Relaxed structures: InGaSeTe

Sheets with different numbers of (0001) layers were taken from layered InGaSeTe, stacked as in the bulk. Each sheet stands free in vacuum, and its atoms and in-plane lattice relaxed.

InGaSeTe (P3m1), relaxed in PBE+D3(BJ) (VASP):
{"group": "P3m1", "cell": {"a": 4.049, "c": 16.717}, "sites": [["Ga", "1b", "1/3", "2/3", 0.3211], ["Ga", "1c", "2/3", "1/3", 0.8427], ["In", "1b", "1/3", "2/3", 0.1643], ["In", "1c", "2/3", "1/3", 0.6859], ["Se", "1b", "1/3", "2/3", 0.9058], ["Se", "1c", "2/3", "1/3", 0.088], ["Te", "1b", "1/3", "2/3", 0.5932], ["Te", "1c", "2/3", "1/3", 0.399]]}

A sheet of InGaSeTe (P3m1), 1 layer, relaxed in PBE+D3(BJ) (VASP):
4
Lattice="4.0531 0 0 -2.0266 3.5101 0 0 0 18.1935" pbc="T T F"
Se 2.027 1.17 6.493
In 0 2.34 7.771
Ga 0 2.34 10.394
Te 2.027 1.17 11.697

A sheet of InGaSeTe (P3m1), 2 layers, relaxed in PBE+D3(BJ) (VASP):
8
Lattice="4.0455 0 0 -2.0228 3.5035 0 0 0 26.6552" pbc="T T F"
Se 2.023 1.168 6.481
In 0 2.336 7.763
Ga 0 2.336 10.385
Te 2.023 1.168 11.69
Te 0 2.336 14.935
In 2.023 1.168 16.485
Ga 2.023 1.168 19.107
Se 0 2.336 20.171
